Relaxed structures: NaOH

Shear strain was applied to NaOH between [0001] and [11-20]. The strain is the decrease of the right angle between them, in hundredths of a radian. Indices refer to the conventional cell of the ordered crystal (R3m). Only the atoms relaxed in the strained cells.

NaOH (R3m), unstable to distortion according to a learned potential, relaxed in PBEsol:
{"group": "R3m", "cell": {"a": 3.747, "c": 7.393}, "sites": [["H", "3a", 0, 0, 0.6134], ["Na", "3a", 0, 0, 0.018], ["O", "3a", 0, 0, 0.4817]]}

NaOH (R3m), +0.75% shear strain between [0001] and [11-20], relaxed in PBEsol:
3
Lattice="2.4713 1.8829 -1.0818 2.4643 0.0092 2.1636 2.4573 -1.8645 -1.0818" pbc="T T T"
Na 0.133 0.002 0
O 3.562 0.014 0
H 4.535 0.015 0

NaOH (R3m), +1.5% shear strain between [0001] and [11-20], relaxed in PBEsol:
3
Lattice="2.4784 1.8922 -1.0818 2.4643 0.0185 2.1636 2.4503 -1.8552 -1.0818" pbc="T T T"
Na 0.133 0.005 0
O 3.562 0.027 0
H 4.535 0.029 0

NaOH (R3m), +2.25% shear strain between [0001] and [11-20], relaxed in PBEsol:
3
Lattice="2.4854 1.9014 -1.0818 2.4643 0.0277 2.1636 2.4432 -1.846 -1.0818" pbc="T T T"
Na 0.133 0.008 0
O 3.561 0.041 0
H 4.535 0.044 -0.001
